Monoclinic TlIn4Br3I2 from first principles

This crystal was derived from Tl5Br3I2 (C2/m) by replacing 80% of the Tl by In in an ordered pattern.

Structure relaxed by r2SCAN in a DFT program. Also run on that structure: the hybrid HSE06. Relaxed separately: PBEsol.

Computing times, on virtual CPUs of a shared AMD EPYC server
Method | k-points | One run
r2SCAN | 6×6×6 | 73 s on 2 CPUs
PBEsol | 6×6×6 | 96 s on 1 CPU
r2SCAN+SOC | 6×6×6 | 56 s on 6 CPUs
HSE06 | 3×3×3 | 42 s on 2 CPUs
One run is the wall time to compute the 10-atom cell from scratch, at fixed geometry with those k-points, plus any analysis of its bands, orbitals and charges, which differs between methods.

Spin-orbit coupling is left out of the properties listed below, though the crystal holds I and Tl. The formation energy's elemental references include the Br2 molecule and the I2 molecule.

Property | r2SCAN | HSE06 | PBEsol
Band gap (eV) | 1.62 | 1.89 | 0.92
Formation energy (eV/atom) | −0.778 | n/a | −0.660
Volume per atom (Å³) | 39.05 | n/a | 36.38
Bulk modulus (GPa) | n/a | n/a | 16
Harmonic-mean electron mass (m_e) | 0.286 | n/a | 0.228
Harmonic-mean hole mass (m_e) | 0.37 | n/a | 0.29
Long-wavelength refractive index | 2.39 | n/a | n/a
Shear modulus (GPa) | n/a | n/a | 5

In r2SCAN the gap is indirect; the valence edge is mainly In s, I p and Br p; the conduction edge is mainly In p and Tl p.

At 0 K, r2SCAN finds a vibration that is very soft or unstable.

The crystal is monoclinic (C2/m). Its primitive cell in POSCAR format:
TlIn4Br3I2
1.0
0 -4.744 0
-8.5302 2.372 -0.0463
-1.3823 2.372 -9.6579
Br I Tl In
3 2 1 4
Direct
0.5 0.5 0.5
0.8807 0.6189 0.1424
0.1193 0.3811 0.8576
0.6436 0.0265 0.2607
0.3564 0.9735 0.7393
0 0 0
0.9053 0.2295 0.5811
0.0947 0.7705 0.4189
0.7078 0.6199 0.7957
0.2922 0.3801 0.2043

Tl has 2 Br at 3.34 and 4 I at 3.51 Å.